Relaxed structures: ScPt2In

In ScPt2In, every In atom was replaced by Ga or Sn. Each began in the structure of ScPt2In, and the atoms and the lattice relaxed within its symmetry.

ScPt2In (Fm-3m), relaxed in MS2 (VASP):
{"group": "Fm-3m", "cell": {"a": 6.519}, "sites": [["In", "4a", 0, 0, 0], ["Pt", "8c", 0.25, 0.25, 0.25], ["Sc", "4b", 0, 0, 0.5]]}

ScPt2Ga (Fm-3m), unstable to distortion according to a learned potential, relaxed in r2SCAN (VASP):
{"group": "Fm-3m", "cell": {"a": 6.37}, "sites": [["Ga", "4a", 0, 0, 0], ["Pt", "8c", 0.25, 0.25, 0.25], ["Sc", "4b", 0, 0, 0.5]]}

ScPt2Ga (Fm-3m), unstable to distortion according to a learned potential, relaxed in PBEsol (VASP):
{"group": "Fm-3m", "cell": {"a": 6.329}, "sites": [["Ga", "4a", 0, 0, 0], ["Pt", "8c", 0.25, 0.25, 0.25], ["Sc", "4b", 0, 0, 0.5]]}

ScPt2Sn (Fm-3m), unstable to distortion according to a learned potential, relaxed in r2SCAN (VASP):
{"group": "Fm-3m", "cell": {"a": 6.577}, "sites": [["Pt", "8c", 0.25, 0.25, 0.25], ["Sc", "4b", 0, 0, 0.5], ["Sn", "4a", 0, 0, 0]]}

ScPt2Sn (Fm-3m), unstable to distortion according to a learned potential, relaxed in MS2 (VASP):
{"group": "Fm-3m", "cell": {"a": 6.533}, "sites": [["Pt", "8c", 0.25, 0.25, 0.25], ["Sc", "4b", 0, 0, 0.5], ["Sn", "4a", 0, 0, 0]]}
